Crystal record: Sc5Ir4Pd (P4/mmm)

Sc5Ir4Pd was built from Sc5Co4Pd (P4/mmm) by replacing Co by Ir.

How was it computed?
VASP relaxed the cell in r2SCAN, with PBE PAW potentials (Sc_sv, Pd, Ir), a 500 eV cutoff, Gaussian smearing of 0.1 eV. That geometry also served for the hybrid HSE06 (VASP). A copy was also relaxed with PBEsol (Quantum ESPRESSO) and the machine-learned potential MACE-MPA-0.

Computing times, on virtual CPUs of a shared Intel Xeon server
Method | k-points | One run
r2SCAN (VASP) | 11×11×2 | not given
r2SCAN (GPAW) | 11×11×2 | 8.4 min on 8 CPUs
PBEsol (Quantum ESPRESSO) | 11×11×2 | not given
HSE06 (VASP) | 10×10×2 | not given
MACE-MPA-0 | n/a | under 1 s on 1 CPU
PBEsol+DMFT (w2dynamics) | 12×12×2 | not given
One run is the wall time to compute the 10-atom cell from scratch, at fixed geometry with those k-points, plus any analysis of its bands, orbitals and charges, which differs between methods. HSE06 (VASP) takes its exact exchange from every second k-point along each axis. DMFT's k-points and times are for primitive cells, which can have fewer atoms, and one run covers its bands and all the iterations of its loop.

HSE06 tends to make a metal's bands too wide and its moments too large, so a GGA is often nearer to measurement. The density of states is a broadened average over interpolated bands, and can be 20% or more from the value at the Fermi level itself.

What does the calculation predict?
Formation energy (eV/atom): r2SCAN gives −1.115, PBEsol gives −0.997, MACE-MPA-0 gives −1.004
Volume per atom (Å³): r2SCAN gives 16.94, PBEsol gives 16.46, MACE-MPA-0 gives 17.05
Bulk modulus (GPa): MACE-MPA-0 gives 148
Density of states at E_F (states/eV per atom): r2SCAN gives 0.29, HSE06 gives 0.19, PBEsol gives 0.32

It has no band gap in r2SCAN. It has none in HSE06 either. Dynamical mean-field theory (PBEsol+DMFT in w2dynamics; U = 5.1 eV and J = 0.7 eV on Pd d) describes the paramagnet at 600 K. Such results depend on U and J. The paramagnet is a Fermi liquid. It has a mass enhancement of 1.0 and no large unscreened d moment.

What is known of its stability?
At 0 K, MACE-MPA-0 finds no imaginary vibration in a supercell of 40 atoms.

Where are the atoms?
The crystal is tetragonal (P4/mmm). Its primitive cell in fractional coordinates:
a, b, c = 3.174, 3.174, 16.819 Å; α, β, γ = 90°, 90°, 90°
Sc 0 0 0
Sc 0 0 0.1957
Sc 0 0 0.8043
Sc 0 0 0.3927
Sc 0 0 0.6073
Ir 0.5 0.5 0.0984
Ir 0.5 0.5 0.9016
Ir 0.5 0.5 0.2966
Ir 0.5 0.5 0.7034
Pd 0.5 0.5 0.5